Relaxed structures: Al2B3P4As

Biaxial strain was applied to Al2B3P4As in the (0001) plane. Positive strain is tensile. Indices refer to the conventional cell of the ordered crystal (R3m). The atoms and the rest of the lattice relaxed, so that the only stress is the imposed one.

Al2B3P4As (R3m), relaxed in PBEsol (VASP):
{"group": "R3m", "cell": {"a": 3.475, "c": 43.916}, "sites": [["Al", "3a", 0, 0, 0.2047], ["Al", "3a", 0, 0, 0.7948], ["As", "3a", 0, 0, 0.3464], ["B", "3a", 0, 0, 0.3938], ["B", "3a", 0, 0, 0.6061], ["B", "3a", 0, 0, 0.9977], ["P", "3a", 0, 0, 0.1515], ["P", "3a", 0, 0, 0.5613], ["P", "3a", 0, 0, 0.7407], ["P", "3a", 0, 0, 0.9532]]}

Al2B3P4As (R3m), -1% biaxial strain in the (0001) plane, relaxed in r2SCAN (VASP):
{"group": "R3m", "cell": {"a": 3.457, "c": 44.011}, "sites": [["Al", "3a", 0, 0, 0.2045], ["Al", "3a", 0, 0, 0.795], ["As", "3a", 0, 0, 0.3465], ["B", "3a", 0, 0, 0.3938], ["B", "3a", 0, 0, 0.6058], ["B", "3a", 0, 0, 0.9976], ["P", "3a", 0, 0, 0.1515], ["P", "3a", 0, 0, 0.561], ["P", "3a", 0, 0, 0.741], ["P", "3a", 0, 0, 0.9532]]}

Al2B3P4As (R3m), -1% biaxial strain in the (0001) plane, relaxed in PBEsol (VASP):
{"group": "R3m", "cell": {"a": 3.44, "c": 44.075}, "sites": [["Al", "3a", 0, 0, 0.2055], ["Al", "3a", 0, 0, 0.7955], ["As", "3a", 0, 0, 0.6536], ["B", "3a", 0, 0, 0.0024], ["B", "3a", 0, 0, 0.3938], ["B", "3a", 0, 0, 0.6064], ["P", "3a", 0, 0, 0.0467], ["P", "3a", 0, 0, 0.2594], ["P", "3a", 0, 0, 0.4384], ["P", "3a", 0, 0, 0.8483]]}

Al2B3P4As (R3m), -2% biaxial strain in the (0001) plane, relaxed in r2SCAN (VASP):
{"group": "R3m", "cell": {"a": 3.422, "c": 44.156}, "sites": [["Al", "3a", 0, 0, 0.2053], ["Al", "3a", 0, 0, 0.7956], ["As", "3a", 0, 0, 0.6535], ["B", "3a", 0, 0, 0.0025], ["B", "3a", 0, 0, 0.3941], ["B", "3a", 0, 0, 0.6063], ["P", "3a", 0, 0, 0.0467], ["P", "3a", 0, 0, 0.259], ["P", "3a", 0, 0, 0.4388], ["P", "3a", 0, 0, 0.8483]]}

Al2B3P4As (R3m), -2% biaxial strain in the (0001) plane, relaxed in PBEsol (VASP):
{"group": "R3m", "cell": {"a": 3.406, "c": 44.281}, "sites": [["Al", "3a", 0, 0, 0.2058], ["Al", "3a", 0, 0, 0.7957], ["As", "3a", 0, 0, 0.6535], ["B", "3a", 0, 0, 0.0025], ["B", "3a", 0, 0, 0.3937], ["B", "3a", 0, 0, 0.6065], ["P", "3a", 0, 0, 0.0465], ["P", "3a", 0, 0, 0.2595], ["P", "3a", 0, 0, 0.438], ["P", "3a", 0, 0, 0.8482]]}

Al2B3P4As (R3m), -3% biaxial strain in the (0001) plane, relaxed in r2SCAN (VASP):
{"group": "R3m", "cell": {"a": 3.387, "c": 44.303}, "sites": [["Al", "3a", 0, 0, 0.2055], ["Al", "3a", 0, 0, 0.7957], ["As", "3a", 0, 0, 0.6534], ["B", "3a", 0, 0, 0.0026], ["B", "3a", 0, 0, 0.394], ["B", "3a", 0, 0, 0.6064], ["P", "3a", 0, 0, 0.0467], ["P", "3a", 0, 0, 0.2591], ["P", "3a", 0, 0, 0.4385], ["P", "3a", 0, 0, 0.8482]]}

Al2B3P4As (R3m), -3% biaxial strain in the (0001) plane, relaxed in PBEsol (VASP):
{"group": "R3m", "cell": {"a": 3.371, "c": 44.53}, "sites": [["Al", "3a", 0, 0, 0.2062], ["Al", "3a", 0, 0, 0.7961], ["As", "3a", 0, 0, 0.6535], ["B", "3a", 0, 0, 0.0026], ["B", "3a", 0, 0, 0.3935], ["B", "3a", 0, 0, 0.6067], ["P", "3a", 0, 0, 0.0463], ["P", "3a", 0, 0, 0.2597], ["P", "3a", 0, 0, 0.4376], ["P", "3a", 0, 0, 0.848]]}

Al2B3P4As (R3m), -3% biaxial strain in the (0001) plane, other dimensions held, relaxed in r2SCAN (VASP):
{"group": "R3m", "cell": {"a": 3.387, "c": 43.866}, "sites": [["Al", "3a", 0, 0, 0.2055], ["Al", "3a", 0, 0, 0.7957], ["As", "3a", 0, 0, 0.6534], ["B", "3a", 0, 0, 0.0024], ["B", "3a", 0, 0, 0.394], ["B", "3a", 0, 0, 0.6063], ["P", "3a", 0, 0, 0.0467], ["P", "3a", 0, 0, 0.2591], ["P", "3a", 0, 0, 0.4386], ["P", "3a", 0, 0, 0.8483]]}

Al2B3P4As (R3m), -3% biaxial strain in the (0001) plane, other dimensions held, relaxed in PBEsol (VASP):
{"group": "R3m", "cell": {"a": 3.371, "c": 43.917}, "sites": [["Al", "3a", 0, 0, 0.2061], ["Al", "3a", 0, 0, 0.796], ["As", "3a", 0, 0, 0.6535], ["B", "3a", 0, 0, 0.0024], ["B", "3a", 0, 0, 0.3935], ["B", "3a", 0, 0, 0.6065], ["P", "3a", 0, 0, 0.0465], ["P", "3a", 0, 0, 0.2596], ["P", "3a", 0, 0, 0.4379], ["P", "3a", 0, 0, 0.8481]]}
